Orthorhombic Ga3PAsSb from first principles

This crystal was built from Al3PAsSb (C2221; itself made from AlAs by substitution) by replacing Al by Ga.

Method
r2SCAN: meta-GGA DFT (our DFT code), gave the structure
HSE06: hybrid DFT (our DFT code), relaxed for itself

Computing times, on virtual CPUs of a shared AMD EPYC server
Method | k-points | One run
r2SCAN (our DFT code) | 5×5×4 | 3.3 min on 1 CPU
HSE06 (our DFT code) | 3×3×3 | 96 s on 2 CPUs
PBE0+SOC (our DFT code) | 3×3×3 | 2.7 min on 16 CPUs
One run is the wall time to compute the 12-atom cell from scratch, at fixed geometry with those k-points, plus any analysis of its bands, orbitals and charges, which differs between methods. Semilocal runs correct the energies, forces and stresses of HSE06 (our DFT code) and PBE0+SOC (our DFT code) for a coarse k-mesh, and a single run's time leaves them out.

Spin-orbit coupling is left out of the properties listed below, though the crystal holds Sb. The formation energy's elemental references include orthorhombic P. For the thermal conductivity, force constants were fitted to randomly displaced supercells, with k-meshes of their own, for the phonons' Boltzmann equation with three-phonon, four-phonon and isotope scattering. The crystal is perfect, ordered and at its 0 K volume, and conduction and scattering by electrons are left out. With r2SCAN or PBEsol, half of about 90 measured crystals came within a fifth and nine in ten within a factor of 2, not counting the softest and most anharmonic, for which no value is given. A random alloy can conduct several times less than an ordered one, and tens of times less if its masses differ widely. A learned potential lacks long-range dipole forces, and is typically 10 to 25% from DFT. The HSE06 k-mesh is coarse, which can put its gap about 0.05 eV off.

Structure
Orthorhombic, C2221 (No. 20), with a = 5.760 Å, b = 17.165 Å, c = 5.748 Å
Ga 8c (0.237, 0.1684, 0.026), 4a (0.780, 0, 0)
P 4b (0, 0.0830, 1/4)
As 4b (0, 0.2467, 3/4)
Sb 4b (0, 0.4143, 1/4)

Properties
Method | Band gap (eV) | Formation energy (eV/atom) | Volume per atom (Å³) | Mean lattice thermal conductivity at 300 K (W/(m K))
r2SCAN | 0.99 | −0.374 | 23.68 | 23.0
HSE06 | 1.33 | −0.379 | 23.82 | n/a

In r2SCAN the gap is direct; the valence edge is mainly Sb p, As p and P p. Local-orbital optB88-vdW in the program CP2K disagrees on the band gap, giving 0.08 eV. PBE0 typically makes a semiconductor's gap 0.5 eV too wide. The hybrid PBE0+SOC in our DFT code disagrees on the band gap, giving 1.81 eV.

Stability
At 0 K, r2SCAN finds no imaginary vibration at the zone centre.